Rb3CrH6 (Fm-3m)

The starting structure is a calculated one from the Alexandria database (agm002279756).

We optimised the atoms and lattice with plane-wave HSE06 in our DFT code, keeping the symmetry. For comparison we relaxed it with r2SCAN (our DFT code) and the machine-learned potential SevenNet-0.

Computing times, on virtual CPUs of a shared AMD EPYC server
Method | k-points | One run
HSE06 (our DFT code) | 5×5×5 | 44 s on 4 CPUs
r2SCAN (our DFT code) | 5×5×5 | 28 s on 1 CPU
r2SCAN+rVV10 (our DFT code) | 5×5×5 | 19 s on 1 CPU
HLE17 (VASP) | 5×5×5 | not given
HISS (our DFT code) | 3×3×3 | 52 s on 1 CPU
SevenNet-0 | n/a | under 1 s on 1 CPU
PBEsol+DMFT (w2dynamics) | 6×6×6 | not given
One run is the wall time to compute the 10-atom cell from scratch, at fixed geometry with those k-points, plus any analysis of its bands, orbitals and charges, which differs between methods. DMFT's k-points and times are for primitive cells, which can have fewer atoms, and one run covers its bands and all the iterations of its loop.

Bulk Rb3CrH6 was computed with parallel spins. At its relaxed geometry under PBEsol, the lower of two antiparallel starts ends within 15 meV per magnetic atom, so the true order is left open.

The crystal is cubic (Fm-3m). Its primitive cell in JSON:
{"lattice_angstrom": [[0.0, 4.4321, 4.4321], [4.4321, 0.0, 4.4321], [4.4321, 4.4321, 0.0]], "species": ["H", "H", "H", "H", "H", "H", "Cr", "Rb", "Rb", "Rb"], "fractional": [[0.6972, 0.3028, 0.3028], [0.3028, 0.6972, 0.6972], [0.3028, 0.6972, 0.3028], [0.6972, 0.3028, 0.6972], [0.3028, 0.3028, 0.6972], [0.6972, 0.6972, 0.3028], [0.5, 0.5, 0.5], [0.0, 0.0, 0.0], [0.25, 0.25, 0.25], [0.75, 0.75, 0.75]]}

Property | HSE06 | r2SCAN | SevenNet-0
Band gap (eV) | 4.58 | 2.92 | n/a
Formation energy (eV/atom) | −0.240 | −0.281 | −0.192
Spin moment per atom (μB) | 0.30 | 0.30 | n/a
Volume per atom (Å³) | 17.41 | 17.21 | 17.51
Bulk modulus (GPa) | n/a | n/a | 18

Dynamical mean-field theory (PBEsol+DMFT in w2dynamics; U = 4.5 eV and J = 0.7 eV on Cr d) describes the paramagnet at 600 K. Such results depend on U and J, and a gap is typically 0.6 eV off. The paramagnet is an insulator, whose states are 98% Cr d just below the gap and 61% just above. It has a gap of about 3.0 eV and unscreened d moments of up to 3.3 μB.

At 0 K, PBEsol in our DFT code finds no imaginary vibration at the zone centre, though SevenNet-0 finds it unstable, with imaginary vibration at the zone centre (down to 110i cm⁻¹).